Relaxed structures: Bi2O2Se

In Bi2O2Se, every Bi atom was replaced by As or Sb. Each began in the structure of Bi2O2Se, and the atoms and the lattice relaxed within its symmetry.

Bi2O2Se (I4/mmm), relaxed in LDA (SIESTA):
{"group": "I4/mmm", "cell": {"a": 3.881, "c": 12.16}, "sites": [["Bi", "4e", 0, 0, 0.355], ["O", "4d", 0, 0.5, 0.25], ["Se", "2a", 0, 0, 0]]}

As2O2Se (I4/mmm), unstable to distortion according to a learned potential, relaxed in LDA (SIESTA):
{"group": "I4/mmm", "cell": {"a": 3.577, "c": 11.012}, "sites": [["As", "4e", 0, 0, 0.3522], ["O", "4d", 0, 0.5, 0.25], ["Se", "2a", 0, 0, 0]]}

Sb2O2Se (I4/mmm), unstable to distortion according to a learned potential, relaxed in PBEsol (VASP):
{"group": "I4/mmm", "cell": {"a": 3.764, "c": 11.656}, "sites": [["O", "4d", 0, 0.5, 0.25], ["Sb", "4e", 0, 0, 0.355], ["Se", "2a", 0, 0, 0]]}

Sb2O2Se (I4/mmm), unstable to distortion according to a learned potential, relaxed in MS0 (VASP):
{"group": "I4/mmm", "cell": {"a": 3.776, "c": 11.764}, "sites": [["O", "4d", 0, 0.5, 0.25], ["Sb", "4e", 0, 0, 0.3546], ["Se", "2a", 0, 0, 0]]}

Sb2O2Se (I4/mmm), unstable to distortion according to a learned potential, relaxed in LDA (SIESTA):
{"group": "I4/mmm", "cell": {"a": 3.783, "c": 11.719}, "sites": [["O", "4d", 0, 0.5, 0.25], ["Sb", "4e", 0, 0, 0.3554], ["Se", "2a", 0, 0, 0]]}
